TiV2Ni3 (P-3)

The starting structure is that of NiTi (P-3), with the Ti on one of its sites replaced by V.

VASP relaxed the atoms and the lattice in PBE, with PBE PAW potentials (Ti_pv, V_pv, Ni_pv), a 520 eV cutoff, Gaussian smearing of 0.1 eV and 4×4×5 k-points along the computed cell's own vectors. The spins are collinear and spin–orbit coupling is left out, so no moment has an orbital part. An atom's moment is the part within a sphere round it, so the atoms' moments needn't add up to the cell's.

Computing times, on virtual CPUs of a shared Intel Xeon server
Method | k-points | Work | Runs | Total CPU time
PBE (VASP) | 4×4×5 | 1 cell of 18 atoms, relaxed | 2 | 76 min
A total includes any relaxation, mostly from another method's geometry, and further runs for band edges, spin states, other properties or references, whose cells and meshes can differ.

A machine-learned potential finds that the relaxed structure, once disturbed, distorts and gains about 33 meV per atom or more. The PBE formation energy is against the pure elements, each relaxed by the same method, and has no fitted corrections. In a test on known compounds, such values lay typically 0.05 eV per atom from measured enthalpies, and over 0.18 in one case of ten. It doesn't show whether the crystal is stable against other compounds.

The crystal is trigonal (P-3). Its 18-atom cell in fractional coordinates:
a, b, c = 7.143, 7.143, 5.096 Å; α, β, γ = 90°, 90°, 120°
Ti 0 0 0
Ti 0.3333 0.6667 0.1343
Ti 0.6667 0.3333 0.8657
V 0.3358 0.0001 0.379
V 0.9999 0.3356 0.379
V 0.6644 0.6642 0.379
V 0.6642 0.9999 0.621
V 0.0001 0.6644 0.621
V 0.3356 0.3358 0.621
Ni 0 0 0.5
Ni 0.3333 0.6667 0.6328
Ni 0.6667 0.3333 0.3672
Ni 0.3191 0.9694 0.8807
Ni 0.0306 0.3497 0.8807
Ni 0.6503 0.6809 0.8807
Ni 0.6809 0.0306 0.1193
Ni 0.9694 0.6503 0.1193
Ni 0.3497 0.3191 0.1193

Spin moments in μB, in the same order of atoms:
PBE: 0.00 0.00 0.00 0.00 0.00 0.00 0.00 0.00 0.00 0.00 0.00 0.00 0.00 0.00 0.00 0.00 0.00 0.00

Net spin moment of the 18-atom cell: PBE gives 0.00 μB
Formation energy: PBE gives −0.201 eV/atom
Volume: PBE gives 12.51 Å³ per atom

In PBE the state given has no atom with a moment of 0.1 μB or more, and no gap or one of under 0.1 eV. Its spins started with sizes of 2.5 μB on V and 1.5 μB on Ni. The crystal was relaxed from a start with parallel spins. No antiparallel start was tried, and one might keep its moments. The relaxation kept the symmetry of the atoms and their starting spins. Any distortions of under 0.02 Å were then averaged out.